Computed properties of Pd3PtGe2Sn2 (Pm)

This crystal was derived from Pt2GeSi (Pmn21; itself made from PtSi by substitution) by replacing 75% of the Pt by Pd in an ordered pattern, then replacing Si by Sn.

PBEsol: plane-wave DFT, gave the structure
SevenNet-l3i5: machine-learned potential, relaxed for itself

Computing times, on virtual CPUs of a shared Intel Xeon (Granite Rapids) server
Method | k-points | One run
PBEsol | 10×6×6 | 3.5 min on 2 CPUs
r2SCAN | 10×6×6 | 4.3 min on 1 CPU
SevenNet-l3i5 | n/a | under 1 s on 1 CPU
One run is the wall time to compute the 8-atom cell from scratch, at fixed geometry with those k-points, plus any analysis of its bands, orbitals and charges, which differs between methods.

The density of states is a broadened average over interpolated bands, and can be 20% or more from the value at the Fermi level itself.

The crystal is monoclinic (Pm). Its primitive cell in extended XYZ format, in Å:
8
Lattice="3.6193 0 0 0 6.1627 -0.0055 0 -0.0057 6.2664" pbc="T T T"
Sn 1.81 0.329 5.744
Sn 0 5.823 2.618
Ge 0 2.685 0.517
Ge 1.81 3.486 3.647
Pd 1.81 1.636 1.948
Pd 0 1.725 4.298
Pd 1.81 4.437 1.187
Pt 0 4.506 5.083

Property | Method and value
Formation energy (eV/atom) | PBEsol gives −0.543, SevenNet-l3i5 gives −0.495
Volume per atom (Å³) | PBEsol gives 17.47, SevenNet-l3i5 gives 18.43
Bulk modulus (GPa) | SevenNet-l3i5 gives 108
Density of states at E_F (states/eV per atom) | PBEsol gives 0.24

It has no band gap in PBEsol.

At 0 K, SevenNet-l3i5 finds no imaginary vibration in a supercell of 64 atoms.